Relaxed structures: Ti2Pd2GeSi

Biaxial strain was applied to Ti2Pd2GeSi in the (0001) plane. Positive strain is tensile. Indices refer to the conventional cell of the ordered crystal (R3m). On the cubic axes of the simpler crystal in which Si and Ge aren't told apart, (0001) is of the type {111}. The atoms and the rest of the lattice relaxed, so that the only stress is the imposed one.

Ti2Pd2GeSi (R3m), relaxed in r2SCAN:
{"group": "R3m", "cell": {"a": 4.157, "c": 40.757}, "sites": [["Ge", "3a", 0, 0, 0.0006], ["Ge", "3a", 0, 0, 0.2498], ["Pd", "3a", 0, 0, 0.0638], ["Pd", "3a", 0, 0, 0.3126], ["Pd", "3a", 0, 0, 0.5611], ["Pd", "3a", 0, 0, 0.8124], ["Si", "3a", 0, 0, 0.4995], ["Si", "3a", 0, 0, 0.7503], ["Ti", "3a", 0, 0, 0.1254], ["Ti", "3a", 0, 0, 0.3757], ["Ti", "3a", 0, 0, 0.6246], ["Ti", "3a", 0, 0, 0.8743]]}

Ti2Pd2GeSi (R3m), -1.2% biaxial strain in the (0001) plane, relaxed in r2SCAN:
{"group": "R3m", "cell": {"a": 4.107, "c": 41.129}, "sites": [["Ge", "3a", 0, 0, 0.0011], ["Ge", "3a", 0, 0, 0.2502], ["Pd", "3a", 0, 0, 0.0639], ["Pd", "3a", 0, 0, 0.3125], ["Pd", "3a", 0, 0, 0.561], ["Pd", "3a", 0, 0, 0.8124], ["Si", "3a", 0, 0, 0.4998], ["Si", "3a", 0, 0, 0.7507], ["Ti", "3a", 0, 0, 0.125], ["Ti", "3a", 0, 0, 0.3753], ["Ti", "3a", 0, 0, 0.6242], ["Ti", "3a", 0, 0, 0.8739]]}

Ti2Pd2GeSi (R3m), -1.2% biaxial strain in the (0001) plane, relaxed in PBEsol:
{"group": "R3m", "cell": {"a": 4.084, "c": 40.912}, "sites": [["Ge", "3a", 0, 0, 0.0011], ["Ge", "3a", 0, 0, 0.2502], ["Pd", "3a", 0, 0, 0.0638], ["Pd", "3a", 0, 0, 0.3125], ["Pd", "3a", 0, 0, 0.5611], ["Pd", "3a", 0, 0, 0.8124], ["Si", "3a", 0, 0, 0.4999], ["Si", "3a", 0, 0, 0.7507], ["Ti", "3a", 0, 0, 0.125], ["Ti", "3a", 0, 0, 0.3752], ["Ti", "3a", 0, 0, 0.6242], ["Ti", "3a", 0, 0, 0.8739]]}

Ti2Pd2GeSi (R3m), +1.2% biaxial strain in the (0001) plane, relaxed in r2SCAN:
{"group": "R3m", "cell": {"a": 4.207, "c": 40.406}, "sites": [["Ge", "3a", 0, 0, 0.7507], ["Ge", "3a", 0, 0, 0.9999], ["Pd", "3a", 0, 0, 0.1876], ["Pd", "3a", 0, 0, 0.4388], ["Pd", "3a", 0, 0, 0.6874], ["Pd", "3a", 0, 0, 0.9362], ["Si", "3a", 0, 0, 0.2501], ["Si", "3a", 0, 0, 0.5008], ["Ti", "3a", 0, 0, 0.1253], ["Ti", "3a", 0, 0, 0.375], ["Ti", "3a", 0, 0, 0.624], ["Ti", "3a", 0, 0, 0.8743]]}

Ti2Pd2GeSi (R3m), +1.2% biaxial strain in the (0001) plane, relaxed in PBEsol:
{"group": "R3m", "cell": {"a": 4.183, "c": 40.169}, "sites": [["Ge", "3a", 0, 0, 0.0001], ["Ge", "3a", 0, 0, 0.2493], ["Pd", "3a", 0, 0, 0.0637], ["Pd", "3a", 0, 0, 0.3126], ["Pd", "3a", 0, 0, 0.5612], ["Pd", "3a", 0, 0, 0.8124], ["Si", "3a", 0, 0, 0.4992], ["Si", "3a", 0, 0, 0.7499], ["Ti", "3a", 0, 0, 0.1258], ["Ti", "3a", 0, 0, 0.376], ["Ti", "3a", 0, 0, 0.625], ["Ti", "3a", 0, 0, 0.8747]]}

Ti2Pd2GeSi (R3m), +2.4% biaxial strain in the (0001) plane, relaxed in r2SCAN:
{"group": "R3m", "cell": {"a": 4.257, "c": 40.072}, "sites": [["Ge", "3a", 0, 0, 0.2489], ["Ge", "3a", 0, 0, 0.9996], ["Pd", "3a", 0, 0, 0.0637], ["Pd", "3a", 0, 0, 0.3127], ["Pd", "3a", 0, 0, 0.5612], ["Pd", "3a", 0, 0, 0.8123], ["Si", "3a", 0, 0, 0.4989], ["Si", "3a", 0, 0, 0.7496], ["Ti", "3a", 0, 0, 0.1261], ["Ti", "3a", 0, 0, 0.3764], ["Ti", "3a", 0, 0, 0.6254], ["Ti", "3a", 0, 0, 0.8751]]}

Ti2Pd2GeSi (R3m), +2.4% biaxial strain in the (0001) plane, relaxed in PBEsol:
{"group": "R3m", "cell": {"a": 4.233, "c": 39.825}, "sites": [["Ge", "3a", 0, 0, 0.2489], ["Ge", "3a", 0, 0, 0.9996], ["Pd", "3a", 0, 0, 0.0637], ["Pd", "3a", 0, 0, 0.3127], ["Pd", "3a", 0, 0, 0.5613], ["Pd", "3a", 0, 0, 0.8123], ["Si", "3a", 0, 0, 0.4988], ["Si", "3a", 0, 0, 0.7495], ["Ti", "3a", 0, 0, 0.1262], ["Ti", "3a", 0, 0, 0.3764], ["Ti", "3a", 0, 0, 0.6254], ["Ti", "3a", 0, 0, 0.8752]]}

Ti2Pd2GeSi (R3m), +2.4% biaxial strain in the (0001) plane, other dimensions held, relaxed in r2SCAN:
{"group": "R3m", "cell": {"a": 4.257, "c": 40.757}, "sites": [["Ge", "3a", 0, 0, 0], ["Ge", "3a", 0, 0, 0.2493], ["Pd", "3a", 0, 0, 0.0638], ["Pd", "3a", 0, 0, 0.3126], ["Pd", "3a", 0, 0, 0.5611], ["Pd", "3a", 0, 0, 0.8124], ["Si", "3a", 0, 0, 0.4992], ["Si", "3a", 0, 0, 0.7499], ["Ti", "3a", 0, 0, 0.1258], ["Ti", "3a", 0, 0, 0.3761], ["Ti", "3a", 0, 0, 0.6251], ["Ti", "3a", 0, 0, 0.8747]]}

Ti2Pd2GeSi (R3m), +2.4% biaxial strain in the (0001) plane, other dimensions held, relaxed in PBEsol:
{"group": "R3m", "cell": {"a": 4.233, "c": 40.529}, "sites": [["Ge", "3a", 0, 0, 0], ["Ge", "3a", 0, 0, 0.2493], ["Pd", "3a", 0, 0, 0.0638], ["Pd", "3a", 0, 0, 0.3126], ["Pd", "3a", 0, 0, 0.5612], ["Pd", "3a", 0, 0, 0.8123], ["Si", "3a", 0, 0, 0.4992], ["Si", "3a", 0, 0, 0.7499], ["Ti", "3a", 0, 0, 0.1258], ["Ti", "3a", 0, 0, 0.3761], ["Ti", "3a", 0, 0, 0.6251], ["Ti", "3a", 0, 0, 0.8748]]}
